Relaxed structures: EuGaAl2As

In EuGaAl2As, one Al atom in 12 (7-fold site) was replaced by Si, Fe or Hg. All runs used one cell of 30 atoms, in which the atoms and the lattice relaxed.

EuGaAl2As (P3m1), spin-polarized, relaxed in r2SCAN:
{"group": "P3m1", "cell": {"a": 4.231, "c": 7.22}, "sites": [["Al", "1a", 0, 0, 0.3585], ["Al", "1c", "2/3", "1/3", 0.6144], ["As", "1a", 0, 0, 0.7427], ["Eu", "1b", "1/3", "2/3", 0.0141], ["Ga", "1c", "2/3", "1/3", 0.2704]]}

Si substituting for Al (7-fold site) in EuGaAl2As (P3m1), 1 in 12, spin-polarized, relaxed in PBEsol:
{"group": "P31m", "cell": {"a": 7.325, "c": 13.857}, "sites": [["Al", "1a", 0, 0, 0.6761], ["Al", "2b", "1/3", "2/3", 0.1794], ["Al", "2b", "1/3", "2/3", 0.6763], ["Al", "3c", 0, 0.6605, 0.3146], ["Al", "3c", 0, 0.6682, 0.8108], ["As", "1a", 0, 0, 0.3644], ["As", "1a", 0, 0, 0.8761], ["As", "2b", "1/3", "2/3", 0.3758], ["As", "2b", "1/3", "2/3", 0.8734], ["Eu", "3c", 0, 0.3304, 0.5036], ["Eu", "3c", 0, 0.336, 0.0062], ["Ga", "3c", 0, 0.6661, 0.6305], ["Ga", "3c", 0, 0.672, 0.1344], ["Si", "1a", 0, 0, 0.173]]}

Si substituting for Al (7-fold site) in EuGaAl2As (P3m1), 1 in 12, spin-polarized, relaxed in r2SCAN:
{"group": "P31m", "cell": {"a": 7.292, "c": 14.599}, "sites": [["Al", "1a", 0, 0, 0.6809], ["Al", "2b", "1/3", "2/3", 0.1799], ["Al", "2b", "1/3", "2/3", 0.6798], ["Al", "3c", 0, 0.6652, 0.807], ["Al", "3c", 0, 0.6808, 0.3102], ["As", "1a", 0, 0, 0.3833], ["As", "1a", 0, 0, 0.869], ["As", "2b", "1/3", "2/3", 0.3688], ["As", "2b", "1/3", "2/3", 0.872], ["Eu", "3c", 0, 0.3346, 0.0055], ["Eu", "3c", 0, 0.3354, 0.5088], ["Ga", "3c", 0, 0.667, 0.6368], ["Ga", "3c", 0, 0.6711, 0.1387], ["Si", "1a", 0, 0, 0.1443]]}

Fe substituting for Al (7-fold site) in EuGaAl2As (P3m1), 1 in 12, spin-polarized, relaxed in PBEsol:
{"group": "P31m", "cell": {"a": 7.202, "c": 14.209}, "sites": [["Al", "1a", 0, 0, 0.6784], ["Al", "2b", "1/3", "2/3", 0.1749], ["Al", "2b", "1/3", "2/3", 0.6772], ["Al", "3c", 0, 0.6698, 0.8072], ["Al", "3c", 0, 0.677, 0.3083], ["As", "1a", 0, 0, 0.3847], ["As", "1a", 0, 0, 0.8749], ["As", "2b", "1/3", "2/3", 0.3674], ["As", "2b", "1/3", "2/3", 0.8706], ["Eu", "3c", 0, 0.3387, 0.5052], ["Eu", "3c", 0, 0.3458, 0.0036], ["Fe", "1a", 0, 0, 0.2172], ["Ga", "3c", 0, 0.6682, 0.6311], ["Ga", "3c", 0, 0.7039, 0.1328]]}

Fe substituting for Al (7-fold site) in EuGaAl2As (P3m1), 1 in 12, spin-polarized, relaxed in r2SCAN:
{"group": "P31m", "cell": {"a": 7.284, "c": 14.521}, "sites": [["Al", "1a", 0, 0, 0.6792], ["Al", "2b", "1/3", "2/3", 0.1777], ["Al", "2b", "1/3", "2/3", 0.6785], ["Al", "3c", 0, 0.6671, 0.8058], ["Al", "3c", 0, 0.6716, 0.3071], ["As", "1a", 0, 0, 0.3763], ["As", "1a", 0, 0, 0.8697], ["As", "2b", "1/3", "2/3", 0.3671], ["As", "2b", "1/3", "2/3", 0.8699], ["Eu", "3c", 0, 0.3356, 0.5073], ["Eu", "3c", 0, 0.3373, 0.0048], ["Fe", "1a", 0, 0, 0.2018], ["Ga", "3c", 0, 0.6671, 0.6349], ["Ga", "3c", 0, 0.6846, 0.1357]]}

Hg substituting for Al (7-fold site) in EuGaAl2As (P3m1), 1 in 12, spin-polarized, relaxed in PBEsol:
{"group": "P31m", "cell": {"a": 7.333, "c": 14.082}, "sites": [["Al", "1a", 0, 0, 0.6778], ["Al", "2b", "1/3", "2/3", 0.1825], ["Al", "2b", "1/3", "2/3", 0.6783], ["Al", "3c", 0, 0.6649, 0.81], ["Al", "3c", 0, 0.674, 0.3103], ["As", "1a", 0, 0, 0.3849], ["As", "1a", 0, 0, 0.8712], ["As", "2b", "1/3", "2/3", 0.3754], ["As", "2b", "1/3", "2/3", 0.8741], ["Eu", "3c", 0, 0.3305, 0.0029], ["Eu", "3c", 0, 0.3345, 0.5071], ["Ga", "3c", 0, 0.6519, 0.1306], ["Ga", "3c", 0, 0.6667, 0.6326], ["Hg", "1a", 0, 0, 0.1645]]}

Hg substituting for Al (7-fold site) in EuGaAl2As (P3m1), 1 in 12, spin-polarized, relaxed in r2SCAN:
{"group": "P31m", "cell": {"a": 7.349, "c": 14.561}, "sites": [["Al", "1a", 0, 0, 0.6796], ["Al", "2b", "1/3", "2/3", 0.1842], ["Al", "2b", "1/3", "2/3", 0.6796], ["Al", "3c", 0, 0.6653, 0.8068], ["Al", "3c", 0, 0.6736, 0.3075], ["As", "1a", 0, 0, 0.3804], ["As", "1a", 0, 0, 0.8694], ["As", "2b", "1/3", "2/3", 0.3728], ["As", "2b", "1/3", "2/3", 0.8712], ["Eu", "3c", 0, 0.331, 0.0045], ["Eu", "3c", 0, 0.3338, 0.5086], ["Ga", "3c", 0, 0.6499, 0.1347], ["Ga", "3c", 0, 0.6666, 0.6363], ["Hg", "1a", 0, 0, 0.1596]]}
